Relaxed structures: MgScIrPt

One point defect at a time was put into MgScIrPt: Mg vacancy; Ir vacancy. The perfect cell has 32 atoms. Its lattice was held, and the atoms relaxed.

MgScIrPt (P4mm), relaxed in PBEsol:
{"group": "P4mm", "cell": {"a": 3.22, "c": 6.102}, "sites": [["Ir", "1b", 0.5, 0.5, 0.2454], ["Mg", "1a", 0, 0, 0.4913], ["Pt", "1b", 0.5, 0.5, 0.7393], ["Sc", "1a", 0, 0, 0.9999]]}

A neutral Mg vacancy in MgScIrPt (P4mm), 32-atom cell, relaxed in r2SCAN:
{"group": "I4mm", "cell": {"a": 9.149, "c": 12.283}, "sites": [["Ir", "8d", 0, 0.2478, 0.6231], ["Ir", "8d", 0, 0.2508, 0.1256], ["Mg", "2a", 0, 0, 0.7452], ["Mg", "4b", 0, 0.5, 0.2457], ["Mg", "8c", 0.2495, 0.2495, 0.2453], ["Pt", "8d", 0, 0.2472, 0.8698], ["Pt", "8d", 0, 0.2485, 0.3658], ["Sc", "2a", 0, 0, 0.0103], ["Sc", "2a", 0, 0, 0.4928], ["Sc", "4b", 0, 0.5, 0.4995], ["Sc", "8c", 0.25, 0.25, 0.0001]]}

A neutral Mg vacancy in MgScIrPt (P4mm), 32-atom cell, relaxed in PBEsol:
{"group": "I4mm", "cell": {"a": 9.108, "c": 12.204}, "sites": [["Ir", "8d", 0, 0.2479, 0.6223], ["Ir", "8d", 0, 0.25, 0.1252], ["Mg", "2a", 0, 0, 0.7455], ["Mg", "4b", 0, 0.5, 0.246], ["Mg", "8c", 0.2497, 0.2497, 0.2455], ["Pt", "8d", 0, 0.2473, 0.3661], ["Pt", "8d", 0, 0.2475, 0.8704], ["Sc", "2a", 0, 0, 0.0097], ["Sc", "2a", 0, 0, 0.4932], ["Sc", "4b", 0, 0.5, 0.4995], ["Sc", "8c", 0.25, 0.25, 0.0001]]}

A neutral Ir vacancy in MgScIrPt (P4mm), 32-atom cell, relaxed in r2SCAN:
{"group": "I4mm", "cell": {"a": 9.149, "c": 12.283}, "sites": [["Ir", "2a", 0, 0, 0.6234], ["Ir", "4b", 0, 0.5, 0.1239], ["Ir", "8c", 0.2496, 0.2496, 0.623], ["Mg", "8d", 0, 0.2436, 0.2436], ["Mg", "8d", 0, 0.2505, 0.7459], ["Pt", "2a", 0, 0, 0.3755], ["Pt", "2a", 0, 0, 0.8687], ["Pt", "4b", 0, 0.5, 0.37], ["Pt", "8c", 0.2498, 0.2498, 0.3677], ["Sc", "8d", 0, 0.2468, 0.0014], ["Sc", "8d", 0, 0.2505, 0.4998]]}

A neutral Ir vacancy in MgScIrPt (P4mm), 32-atom cell, relaxed in PBEsol:
{"group": "I4mm", "cell": {"a": 9.108, "c": 12.204}, "sites": [["Ir", "2a", 0, 0, 0.6227], ["Ir", "4b", 0, 0.5, 0.1231], ["Ir", "8c", 0.2491, 0.2491, 0.6223], ["Mg", "8d", 0, 0.2429, 0.2436], ["Mg", "8d", 0, 0.2506, 0.7461], ["Pt", "2a", 0, 0, 0.3767], ["Pt", "2a", 0, 0, 0.8686], ["Pt", "4b", 0, 0.5, 0.3704], ["Pt", "8c", 0.2499, 0.2499, 0.3684], ["Sc", "8d", 0, 0.2467, 0.0015], ["Sc", "8d", 0, 0.2507, 0.4996]]}
